Computed properties of Ge2Si2N4SO (Cm)

This crystal was modelled from GeSiN2O (Cm; itself made from Si2N2O by substitution) by replacing 50% of the O by S in an ordered pattern.

Structure relaxed by PBE in the program VASP. Also run on that structure: the hybrid HSE06+D3(BJ) (VASP). Relaxed separately: the machine-learned potential MACE-MPA-0.

Computing times, on virtual CPUs of a shared server
Method | k-points | One run
PBE (VASP) | 5×5×5 | 2.4 min on 1 CPU
SCAN (VASP) | 5×5×5 | 3.1 min on 2 CPUs
HSE06+D3(BJ) (VASP) | 3×3×3 | 5.8 min on 2 CPUs
MACE-MPA-0 | n/a | under 1 s on 1 CPU
One run is the wall time to compute the 10-atom cell from scratch, at fixed geometry with those k-points, plus any analysis of its bands, orbitals and charges, which differs between methods.

The formation energy's elemental references include the S8 molecule.

The crystal is monoclinic (Cm). Its primitive cell in extended XYZ format, in Å:
10
Lattice="2.8125 4.8051 -0.0133 2.8125 -4.8051 -0.0133 0.0694 0 -5.0077" pbc="T T T"
N 2.325 2.533 -3.181
N 3.693 -2.999 -0.591
N 3.693 2.999 -0.591
N 2.325 -2.533 -3.181
S 3.652 0 -1.008
O 1.055 0 -3.47
Si 3.805 -3.19 -3.88
Si 3.805 3.19 -3.88
Ge 2.041 3.019 -1.406
Ge 2.041 -3.019 -1.406

Property | Method and value
Band gap (eV) | PBE gives 3.32, HSE06+D3(BJ) gives 4.84
Formation energy (eV/atom) | PBE gives −0.832, MACE-MPA-0 gives −0.890
Volume per atom (Å³) | PBE gives 13.53, MACE-MPA-0 gives 13.57
Bulk modulus (GPa) | MACE-MPA-0 gives 121

In PBE the gap is direct; the valence edge is mainly N p; the conduction edge is mainly N s and Ge s.

At 0 K, MACE-MPA-0 finds no imaginary vibration in a supercell of 80 atoms. Its PBE energy of mixing from GeSiN2O and GeSiN2S in the Cm structure is −42 meV/atom.